Relaxed structures: RuNi4

Films of RuNi4 with (001) faces were cut to different thicknesses. Each has the bulk's composition, and bare surfaces. Indices refer to the conventional cell of the ordered crystal (Immm). On the cubic axes of the simpler crystal in which Ni and Ru aren't told apart, (001) is of the type {110}. The in-plane lattice was held at the bulk's, and all atoms relaxed.

The (001) surface of RuNi4 (Immm), 6.2 Å film, relaxed in r2SCAN (VASP):
5
Lattice="3.542 0 0 0 2.5228 0 0 0 17.976" pbc="T T F"
Ni 1.771 1.261 6.598
Ni 0 0 7.699
Ru 1.771 1.261 8.988
Ni 0 0 10.277
Ni 1.771 1.261 11.378

The (001) surface of RuNi4 (Immm), 6.2 Å film, relaxed in PBEsol (VASP):
5
Lattice="3.5338 0 0 0 2.511 0 0 0 17.976" pbc="T T F"
Ni 1.767 1.256 6.605
Ni 0 0 7.711
Ru 1.767 1.256 8.988
Ni 0 0 10.265
Ni 1.767 1.256 11.371

The (001) surface of RuNi4 (Immm), 12.4 Å film, relaxed in r2SCAN (VASP):
10
Lattice="3.542 0 0 0 2.5228 0 0 0 24.1719" pbc="T T F"
Ni 1.771 1.261 6.578
Ni 0 0 7.694
Ru 1.771 1.261 8.969
Ni 0 0 10.254
Ni 1.771 1.261 11.469
Ni 0 0 12.703
Ni 1.771 1.261 13.918
Ru 0 0 15.202
Ni 1.771 1.261 16.478
Ni 0 0 17.594

The (001) surface of RuNi4 (Immm), 12.4 Å film, relaxed in PBEsol (VASP):
10
Lattice="3.5338 0 0 0 2.511 0 0 0 24.1719" pbc="T T F"
Ni 1.767 1.256 6.602
Ni 0 0 7.726
Ru 1.767 1.256 8.987
Ni 0 0 10.262
Ni 1.767 1.256 11.47
Ni 0 0 12.702
Ni 1.767 1.256 13.91
Ru 0 0 15.185
Ni 1.767 1.256 16.446
Ni 0 0 17.57

The (001) surface of RuNi4 (Immm), 18.6 Å film, relaxed in r2SCAN (VASP):
15
Lattice="3.542 0 0 0 2.5228 0 0 0 30.3678" pbc="T T F"
Ni 1.771 1.261 6.57
Ni 0 0 7.688
Ru 1.771 1.261 8.961
Ni 0 0 10.245
Ni 1.771 1.261 11.46
Ni 0 0 12.689
Ni 1.771 1.261 13.91
Ru 0 0 15.184
Ni 1.771 1.261 16.458
Ni 0 0 17.679
Ni 1.771 1.261 18.907
Ni 0 0 20.122
Ru 1.771 1.261 21.406
Ni 0 0 22.68
Ni 1.771 1.261 23.798

The (001) surface of RuNi4 (Immm), 18.6 Å film, relaxed in PBEsol (VASP):
15
Lattice="3.5338 0 0 0 2.511 0 0 0 30.3678" pbc="T T F"
Ni 1.767 1.256 6.602
Ni 0 0 7.727
Ru 1.767 1.256 8.987
Ni 0 0 10.262
Ni 1.767 1.256 11.474
Ni 0 0 12.7
Ni 1.767 1.256 13.919
Ru 0 0 15.184
Ni 1.767 1.256 16.449
Ni 0 0 17.668
Ni 1.767 1.256 18.894
Ni 0 0 20.106
Ru 1.767 1.256 21.38
Ni 0 0 22.641
Ni 1.767 1.256 23.766
